Computed properties of Ir4CoPtNi2 (P-4m2)

Ir4CoPtNi2 was modelled from Ir2CoNi (I-4m2) by making a 1 + 1 superlattice of Co and Pt (001) planes.

r2SCAN: meta-GGA DFT (our DFT code), gave the structure
HSE06: hybrid DFT (our DFT code), relaxed for itself
PBEsol: plane-wave DFT (our DFT code), relaxed for itself
HSE12s+SOC: hybrid DFT (our DFT code), at the r2SCAN geometry

Computing times, on virtual CPUs of a shared AMD EPYC server
Method | k-points | One run
r2SCAN (our DFT code) | 10×10×5 | 93 s on 1 CPU
r2SCAN (VASP) | 10×10×5 | not given
PBEsol (our DFT code) | 10×10×5 | 52 s on 1 CPU
MS1 (VASP) | 10×10×5 | not given
r2SCAN+rVV10 (our DFT code) | 10×10×5 | 72 s on 1 CPU
HSE12s+SOC (our DFT code) | 10×10×5 | 11 min on 16 CPUs
HSE06 (our DFT code) | 10×10×5 | 1.8 min on 8 CPUs
One run is the wall time to compute the 8-atom cell from scratch, at fixed geometry with those k-points, plus any analysis of its bands, orbitals and charges, which differs between methods.

The properties listed below are for a state with no moment on Co or Ni. HSE06 tends to make a metal's bands too wide and its moments too large, so a GGA is often nearer to measurement. HSE12s+SOC tends to make a metal's bands too wide and its moments too large, so a GGA is often nearer to measurement. HSE12s is a refit of the screened hybrid HSE06, with more exact exchange of half the range. The density of states is a broadened average over interpolated bands, and can be 20% or more from the value at the Fermi level itself.

The crystal is tetragonal, P-4m2 (No. 115), with a = 3.712 Å, c = 7.529 Å. Its sites are Pt 1a (0, 0, 0); Co 1c (1/2, 1/2, 1/2); Ni 2g (1/2, 0, 0.258); Ir 1b (1/2, 1/2, 0), 1d (0, 0, 1/2), 2g (0, 1/2, 0.259).

Property | Method and value
Formation energy (eV/atom) | r2SCAN gives 0.057, HSE06 gives 0.183, PBEsol gives 0.012
Volume per atom (Å³) | r2SCAN gives 12.97, HSE06 gives 12.81, PBEsol gives 12.82
Bulk modulus (GPa) | PBEsol gives 326
Density of states within 0.4 eV of E_F (states/eV per atom) | r2SCAN gives 1.18, HSE06 gives 0.76, PBEsol gives 1.23, HSE12s+SOC gives 0.59
Shear modulus (GPa) | PBEsol gives 166
Debye temperature from elasticity (K) | PBEsol gives 425

It has no band gap in r2SCAN, and the states at the Fermi level are mainly Ir d and Ni d. It has none in HSE12s+SOC or HSE06 either.

At 0 K, PBEsol finds no imaginary vibration at the zone centre. In r2SCAN it is unstable against its elements.